Magnetic moments of EuHg2O2F2 (P4/mbm)

The starting structure is that of BaHg2O2Cl2 (P4/mbm), with Ba replaced by Eu, and Cl replaced by F.

Method
VASP relaxed the atoms and the lattice in PBE+U, with PBE PAW potentials (O, F, Eu, Hg), a 520 eV cutoff, Gaussian smearing of 0.05 eV, U = 6 eV on Eu f and 2×2×6 k-points along the computed cell's own vectors. The spins are collinear and spin–orbit coupling is left out, so no moment has an orbital part. An atom's moment is the part within a sphere round it, so the atoms' moments needn't add up to the cell's. In a test, a search of spin orders like the one below ended with antiparallel spins for three in four known antiferromagnets, and with parallel ones for seven in eight ferromagnets.

Computing times, on virtual CPUs of a shared server
Method | k-points | Work | Runs | Total CPU time
PBE+U (VASP) | 2×2×6 | 1 cell of 28 atoms, relaxed | 7 | 43 h
A total includes any relaxation, mostly from another method's geometry, and further runs for band edges, spin states, other properties or references, whose cells and meshes can differ.

The atoms moved far, or the cell changed much in shape, as it relaxed. So its bonds may not be those of the starting structure. The PBE+U formation energy is against the pure elements, each relaxed by the same method. It includes the fitted corrections of Wang et al. (2021) that the Materials Project uses: −0.687 eV for each O and −0.462 eV for each F. In a test on known compounds, such values lay typically 0.05 eV per atom from measured enthalpies, and over 0.18 in one case of ten. It doesn't show whether the crystal is stable against other compounds.

Structure
The crystal is tetragonal (P4/mbm). Its 28-atom cell in JSON:
{"lattice_angstrom": [[11.7244, 0.0, 0.0], [0.0, 11.7244, 0.0], [0.0, 0.0, 3.6565]], "species": ["O", "O", "O", "O", "O", "O", "O", "O", "F", "F", "F", "F", "F", "F", "F", "F", "Eu", "Eu", "Eu", "Eu", "Hg", "Hg", "Hg", "Hg", "Hg", "Hg", "Hg", "Hg"], "fractional": [[0.5559, 0.2534, 0.5], [0.4441, 0.7466, 0.5], [0.2534, 0.4441, 0.5], [0.9441, 0.7534, 0.5], [0.2466, 0.9441, 0.5], [0.0559, 0.2466, 0.5], [0.7534, 0.0559, 0.5], [0.7466, 0.5559, 0.5], [0.5, 0.0, 0.5], [0.2671, 0.2329, 0.0], [0.7329, 0.7671, 0.0], [0.7671, 0.2671, 0.0], [0.0, 0.0, 0.0], [0.5, 0.5, 0.0], [0.2329, 0.7329, 0.0], [0.0, 0.5, 0.5], [0.6173, 0.1173, 0.0], [0.3827, 0.8827, 0.0], [0.1173, 0.3827, 0.0], [0.8827, 0.6173, 0.0], [0.6624, 0.399, 0.5], [0.3376, 0.601, 0.5], [0.1624, 0.101, 0.5], [0.601, 0.6624, 0.5], [0.8376, 0.899, 0.5], [0.101, 0.8376, 0.5], [0.899, 0.1624, 0.5], [0.399, 0.3376, 0.5]]}

Spin moments in μB, in the same order of atoms:
PBE+U: −0.03 −0.03 0.03 0.03 −0.03 0.03 −0.03 0.03 −0.02 0.01 0.01 −0.01 0.00 0.00 −0.01 0.02 6.67 6.67 −6.67 −6.67 0.00 0.00 0.00 0.00 0.00 0.00 0.00 0.00

Results
Net spin moment of the 28-atom cell: PBE+U gives 0.00 μB
Formation energy: PBE+U gives −2.033 eV/atom
Volume: PBE+U gives 17.95 Å³ per atom

In PBE+U the state given has antiparallel spins that cancel, and no gap or one of under 0.1 eV. Its spins started with sizes of 7 μB on Eu. The crystal was first relaxed from a start with parallel spins, and two other patterns of signs were then tried at that geometry. The lower lay 1 meV per atom of Eu below the first state, so it was relaxed in its turn and is the one given. The first had parallel spins, with a net moment of 27.80 μB for this cell. So small a difference leaves the true order open. The relaxation kept the symmetry of the atoms and their starting spins. Any distortions of under 0.02 Å were then averaged out.